Relaxed structures: CdZnO2

The amount of N in CdZnO2 was varied, by putting it in place of one O atom (next to 1 Cd and 3 Zn) in cells of 36, 16 and 8 atoms. In each cell the atoms and the lattice relaxed.

CdZnO2 (P3m1), relaxed in PBE (Quantum ESPRESSO):
{"group": "P3m1", "cell": {"a": 3.436, "c": 5.695}, "sites": [["Cd", "1c", "2/3", "1/3", 0.9908], ["O", "1a", 0, 0, 0.152], ["O", "1c", "2/3", "1/3", 0.5994], ["Zn", "1a", 0, 0, 0.4972]]}

N substituting for O (next to 1 Cd and 3 Zn) in CdZnO2 (P3m1), 5.56% N, spin-polarized, relaxed in PBE (Quantum ESPRESSO):
{"group": "R3m", "cell": {"a": 10.337, "c": 16.982}, "sites": [["Cd", "3a", 0, 0, 0.1075], ["Cd", "3a", 0, 0, 0.4441], ["Cd", "3a", 0, 0, 0.774], ["Cd", "18c", 0.0014, 0.3338, 0.7747], ["N", "3a", 0, 0, 0.3109], ["O", "3a", 0, 0, 0.6427], ["O", "3a", 0, 0, 0.9768], ["O", "9b", 0.2215, 0.1108, 0.1628], ["O", "9b", 0.2218, 0.4435, 0.1611], ["O", "9b", 0.2222, 0.4444, 0.4938], ["O", "18c", 0.0017, 0.3335, 0.6436], ["Zn", "9b", 0.2162, 0.1081, 0.2793], ["Zn", "9b", 0.2217, 0.4434, 0.2775], ["Zn", "9b", 0.2221, 0.4442, 0.6097]]}

N substituting for O (next to 1 Cd and 3 Zn) in CdZnO2 (P3m1), 12.5% N, spin-polarized, relaxed in PBE (Quantum ESPRESSO):
16
Lattice="-1.7129 -2.9773 5.6819 1.722 2.9721 5.6819 -3.4279 5.9454 -0.0055" pbc="T T T"
O -1.711 0.996 2.285
N -3.431 3.964 2.281
Zn -1.758 2.998 2.85
Zn -3.428 5.901 2.829
O -1.695 2.962 4.827
O -3.414 5.947 4.801
Cd -1.712 0.977 5.739
Cd -3.423 3.96 5.729
Cd 0.016 3.969 5.739
Cd -1.71 6.936 5.761
O -1.713 0.982 7.967
O -3.43 3.964 7.952
Zn -1.71 2.971 8.526
Zn -3.384 5.965 8.511
O -1.711 2.971 10.494
O -3.417 5.93 10.483

N substituting for O (next to 1 Cd and 3 Zn) in CdZnO2 (P3m1), 25% N, spin-polarized, relaxed in PBE (Quantum ESPRESSO):
8
Lattice="1.6958 2.9372 0 1.6958 -2.9372 0 0 0 -11.5768" pbc="T T T"
Cd 1.696 0.979 -11.5
O 1.696 0.979 -9.289
Zn 0 0 -8.652
O 0 0 -6.709
Cd 1.696 0.979 -5.682
N 1.696 0.979 -3.49
Zn 0 0 -2.866
O 0 0 -0.889
